Cu5SnSi (P4/mmm)

Cu5SnSi was modelled from Pd5SnSi (P4/mmm) by replacing Pd by Cu.

Method
We optimised the atoms and lattice with plane-wave r2SCAN, keeping the symmetry. For comparison we relaxed it with the hybrid HSE06, PBEsol and the machine-learned potential SevenNet-0.

Computing times, on virtual CPUs of a shared AMD EPYC server
Method | k-points | One run
r2SCAN | 9×9×5 | 34 s on 1 CPU
PBEsol | 9×9×5 | 24 s on 1 CPU
r2SCAN+SOC | 9×9×5 | 66 s on 1 CPU
HSE06 | 7×7×4 | 34 s on 4 CPUs
HISS | 7×7×4 | 30 s on 4 CPUs
SevenNet-0 | n/a | under 1 s on 1 CPU
One run is the wall time to compute the 7-atom cell from scratch, at fixed geometry with those k-points, plus any analysis of its bands, orbitals and charges, which differs between methods.

HSE06 tends to make a metal's bands too wide and its moments too large, so a GGA is often nearer to measurement. The density of states is a broadened average over interpolated bands, and can be 20% or more from the value at the Fermi level itself.

Structure
data_Cu5SnSi
_symmetry_space_group_name_H-M 'P4/mmm'
_symmetry_Int_Tables_number 123
_cell_length_a 3.983
_cell_length_b 3.983
_cell_length_c 6.12
_cell_angle_alpha 90
_cell_angle_beta 90
_cell_angle_gamma 90
loop_
_atom_site_label
_atom_site_fract_x
_atom_site_fract_y
_atom_site_fract_z
Si1 0 0 0.5
Cu1 0 0 0
Cu2 0 0.5 0.2914
Sn1 0.5 0.5 0

Stability
At 0 K, PBEsol finds no imaginary vibration at the zone centre, though SevenNet-0 finds a vibration that is very soft or unstable. In r2SCAN it is unstable against its elements.

Properties
Property | r2SCAN | HSE06 | PBEsol | SevenNet-0
Formation energy (eV/atom) | 0.028 | −0.003 | −0.010 | 0.006
Volume per atom (Å³) | 13.87 | 14.28 | 13.68 | 14.28
Bulk modulus (GPa) | n/a | n/a | 134 | 105
Density of states at E_F (states/eV per atom) | 0.27 | 0.25 | 0.28 | n/a
Shear modulus (GPa) | n/a | n/a | 47 | 18
Debye temperature from elasticity (K) | n/a | n/a | 339 | 214
Highest phonon at Γ (cm⁻¹) | n/a | n/a | 362 | 323

It has no band gap in r2SCAN, and the states at the Fermi level are mainly Cu d, Sn p and Si p. It has none in HSE06 or HISS either.